Relaxed structures: SnGe2N4

A uniaxial stress strained SnGe2N4 along [100]. Positive strain is tensile. Indices refer to the conventional cell of the ordered crystal (Pm). The atoms and the rest of the lattice relaxed, so that the only stress is the imposed one.

SnGe2N4 (Pm), relaxed in PBE (VASP):
{"group": "Pm", "cell": {"a": 8.27, "b": 3.225, "c": 8.329, "beta": 118.15}, "sites": [["Ge", "1a", 0.1696, 0, 0.7751], ["Ge", "1a", 0.2362, 0, 0.4068], ["Ge", "1b", 0.4094, 0.5, 0.1688], ["Ge", "1b", 0.8413, 0.5, 0.2374], ["N", "1a", 0.3126, 0, 0.6586], ["N", "1a", 0.3478, 0, 0.0263], ["N", "1a", 0.6457, 0, 0.6317], ["N", "1a", 0.9785, 0, 0.3158], ["N", "1b", 0.0397, 0.5, 0.7327], ["N", "1b", 0.2949, 0.5, 0.3209], ["N", "1b", 0.6628, 0.5, 0.311], ["N", "1b", 0.7181, 0.5, 0.988], ["Sn", "1a", 0.5853, 0, 0.842], ["Sn", "1b", 0.7581, 0.5, 0.585]]}

SnGe2N4 (Pm), -0.75% uniaxial strain along [100], relaxed in PBE (VASP):
{"group": "Pm", "cell": {"a": 8.208, "b": 3.227, "c": 8.335, "beta": 117.88}, "sites": [["Ge", "1a", 0.1683, 0, 0.7759], ["Ge", "1a", 0.2387, 0, 0.4093], ["Ge", "1b", 0.4084, 0.5, 0.1679], ["Ge", "1b", 0.8427, 0.5, 0.2367], ["N", "1a", 0.3129, 0, 0.6598], ["N", "1a", 0.3468, 0, 0.026], ["N", "1a", 0.6433, 0, 0.6297], ["N", "1a", 0.9794, 0, 0.3163], ["N", "1b", 0.0381, 0.5, 0.7339], ["N", "1b", 0.296, 0.5, 0.3222], ["N", "1b", 0.6623, 0.5, 0.3094], ["N", "1b", 0.7206, 0.5, 0.9878], ["Sn", "1a", 0.5866, 0, 0.8428], ["Sn", "1b", 0.7559, 0.5, 0.5822]]}

SnGe2N4 (Pm), -1.5% uniaxial strain along [100], relaxed in PBE (VASP):
{"group": "Pm", "cell": {"a": 8.146, "b": 3.229, "c": 8.341, "beta": 117.6}, "sites": [["Ge", "1a", 0.1671, 0, 0.7768], ["Ge", "1a", 0.2411, 0, 0.4117], ["Ge", "1b", 0.4073, 0.5, 0.1671], ["Ge", "1b", 0.8441, 0.5, 0.2358], ["N", "1a", 0.3131, 0, 0.6609], ["N", "1a", 0.3459, 0, 0.0258], ["N", "1a", 0.6411, 0, 0.6279], ["N", "1a", 0.9804, 0, 0.3166], ["N", "1b", 0.0366, 0.5, 0.7353], ["N", "1b", 0.297, 0.5, 0.3235], ["N", "1b", 0.6618, 0.5, 0.3078], ["N", "1b", 0.723, 0.5, 0.9876], ["Sn", "1a", 0.5878, 0, 0.8436], ["Sn", "1b", 0.7539, 0.5, 0.5794]]}

SnGe2N4 (Pm), -2.25% uniaxial strain along [100], relaxed in PBE (VASP):
{"group": "Pm", "cell": {"a": 8.083, "b": 3.231, "c": 8.348, "beta": 117.34}, "sites": [["Ge", "1a", 0.1658, 0, 0.7777], ["Ge", "1a", 0.2438, 0, 0.4143], ["Ge", "1b", 0.4061, 0.5, 0.1664], ["Ge", "1b", 0.8456, 0.5, 0.235], ["N", "1a", 0.3132, 0, 0.6623], ["N", "1a", 0.3446, 0, 0.0257], ["N", "1a", 0.6385, 0, 0.6257], ["N", "1a", 0.9815, 0, 0.3171], ["N", "1b", 0.0348, 0.5, 0.7365], ["N", "1b", 0.2982, 0.5, 0.3251], ["N", "1b", 0.6614, 0.5, 0.3062], ["N", "1b", 0.7255, 0.5, 0.9874], ["Sn", "1a", 0.5892, 0, 0.8443], ["Sn", "1b", 0.7518, 0.5, 0.5764]]}

SnGe2N4 (Pm), -2.25% uniaxial strain along [100], other dimensions held, relaxed in PBE (VASP):
{"group": "Pm", "cell": {"a": 8.083, "b": 3.225, "c": 8.287, "beta": 117.61}, "sites": [["Ge", "1a", 0.1644, 0, 0.776], ["Ge", "1a", 0.2445, 0, 0.4128], ["Ge", "1b", 0.4076, 0.5, 0.1658], ["Ge", "1b", 0.8473, 0.5, 0.2371], ["N", "1a", 0.3121, 0, 0.6614], ["N", "1a", 0.3476, 0, 0.0245], ["N", "1a", 0.634, 0, 0.6243], ["N", "1a", 0.9826, 0, 0.3189], ["N", "1b", 0.0341, 0.5, 0.7378], ["N", "1b", 0.2964, 0.5, 0.3216], ["N", "1b", 0.6627, 0.5, 0.3072], ["N", "1b", 0.7286, 0.5, 0.9874], ["Sn", "1a", 0.5875, 0, 0.8463], ["Sn", "1b", 0.7505, 0.5, 0.5789]]}
